Relaxed structures: FePdNi2

Superlattices of FePdNi2 and FePdPt2 were built with (001) interfaces. Each has n planes of Ni and then n of Pt, and n was varied. Each stands free: its atoms and lattice relaxed, so the two kinds of layer share one in-plane lattice. The two pure crystals are given unstrained, in the same structure.

FePdNiPt (P4/mmm), 2 + 2 superlattice, spin-polarized, relaxed in PBEsol (GPAW):
{"group": "P4/mmm", "cell": {"a": 3.781, "c": 14.677}, "sites": [["Fe", "1a", 0, 0, 0], ["Fe", "1b", 0, 0, 0.5], ["Fe", "2g", 0, 0, 0.2679], ["Ni", "4i", 0, 0.5, 0.3838], ["Pd", "1c", 0.5, 0.5, 0], ["Pd", "1d", 0.5, 0.5, 0.5], ["Pd", "2h", 0.5, 0.5, 0.2679], ["Pt", "4i", 0, 0.5, 0.1339]]}
